Hg2NiF6 (P42/mnm)

The starting structure is that of Li2CuF6 (P42/mnm), with Cu replaced by Ni, and Li replaced by Hg.

VASP relaxed the atoms and the lattice in PBE+U, with PBE PAW potentials (F, Ni_pv, Hg), a 520 eV cutoff, Gaussian smearing of 0.05 eV, U = 6.2 eV on Ni d and 5×5×2 k-points along the computed cell's own vectors. r2SCAN was run once at that geometry, with no U, from the same starting spins. The spins are collinear and spin–orbit coupling is left out, so no moment has an orbital part. An atom's moment is the part within a sphere round it, so the atoms' moments needn't add up to the cell's. In a test, such moments on V to Ni lay typically 0.2 to 0.4 μB from measured ordered moments. In a test, a search of spin orders like the one below ended with antiparallel spins for three in four known antiferromagnets, and with parallel ones for seven in eight ferromagnets.

Computing times, on virtual CPUs of a shared server
Method | k-points | Work | Runs | Total CPU time
PBE+U (VASP) | 5×5×2 | 1 cell of 18 atoms, relaxed | 3 | 60 min
r2SCAN (VASP) | 5×5×2 | 1 cell of 18 atoms, fixed geometry | 1 | 60 min
A total includes any relaxation, mostly from another method's geometry, and further runs for band edges, spin states, other properties or references, whose cells and meshes can differ.

The PBE+U formation energy is against the pure elements, each relaxed by the same method but with no U on Ni. It includes the fitted corrections of Wang et al. (2021) that the Materials Project uses: −0.462 eV for each F and −2.541 eV for each Ni. In a test on known compounds, such values lay typically 0.05 eV per atom from measured enthalpies, and over 0.18 in one case of ten. It doesn't show whether the crystal is stable against other compounds.

The crystal is tetragonal, P42/mnm (No. 136), with a = 5.132 Å, c = 10.487 Å. These and the sites are of the conventional cell, and the computed one has 18 atoms.

Element | Site | Position | Spin moment in PBE+U (μB) | Spin moment in r2SCAN (μB)
F | 8j | 0.1825, 0.1825, 0.3520 | 0.02 | 0.03
F | 4f | 0.2186, 0.2186, 0 | 0.02 | 0.03
Ni | 2b | 0, 0, 1/2 | 1.84 | 1.76
Hg | 4e | 0, 0, 0.1658 | 0.01 | 0.01

Property | Method and value
Net spin moment of the 18-atom cell | PBE+U gives 4.00 μB, r2SCAN gives 4.00 μB
Formation energy | PBE+U gives −1.896 eV/atom
Volume | PBE+U gives 15.35 Å³ per atom

In PBE+U the state given has parallel spins, and a gap at the computed k-points. Its spins started with sizes of 3 μB on Ni. The crystal was first relaxed from a start with parallel spins, and one other pattern of signs was then tried at that geometry. The first state is the one given. The other had antiparallel spins that cancel, and lay within 1 meV per atom of Ni of it, above or below. So small a difference leaves the true order open. The relaxation kept the symmetry of the atoms and their starting spins. Any distortions of under 0.02 Å were then averaged out.